Relaxed structures: MgCo6Ge3Si3

In MgCo6Ge3Si3 at 3 GPa, every Mg atom was replaced by Li, Al or Ca. Each began in the structure of MgCo6Ge3Si3, and the atoms and the lattice relaxed at 3 GPa within its symmetry.

LiCo6Ge3Si3 (P-6m2), at 3 GPa, relaxed in PBE (GPAW):
{"group": "P-6m2", "cell": {"a": 4.955, "c": 7.456}, "sites": [["Co", "6n", 0.501, 0.002, 0.245], ["Ge", "1d", "1/3", "2/3", 0.5], ["Ge", "2g", 0, 0, 0.3306], ["Li", "1a", 0, 0, 0], ["Si", "1c", "1/3", "2/3", 0], ["Si", "1e", "2/3", "1/3", 0], ["Si", "1f", "2/3", "1/3", 0.5]]}

AlCo6Ge3Si3 (P-6m2), at 3 GPa, relaxed in PBE (GPAW):
{"group": "P-6m2", "cell": {"a": 4.946, "c": 7.549}, "sites": [["Al", "1a", 0, 0, 0], ["Co", "6n", 0.5009, 0.0019, 0.245], ["Ge", "1d", "1/3", "2/3", 0.5], ["Ge", "2g", 0, 0, 0.334], ["Si", "1c", "1/3", "2/3", 0], ["Si", "1e", "2/3", "1/3", 0], ["Si", "1f", "2/3", "1/3", 0.5]]}

CaCo6Ge3Si3 (P-6m2), at 3 GPa, relaxed in PBE (GPAW):
{"group": "P-6m2", "cell": {"a": 5.008, "c": 7.625}, "sites": [["Ca", "1a", 0, 0, 0], ["Co", "6n", 0.501, 0.0021, 0.2472], ["Ge", "1d", "1/3", "2/3", 0.5], ["Ge", "2g", 0, 0, 0.3433], ["Si", "1c", "1/3", "2/3", 0], ["Si", "1e", "2/3", "1/3", 0], ["Si", "1f", "2/3", "1/3", 0.5]]}
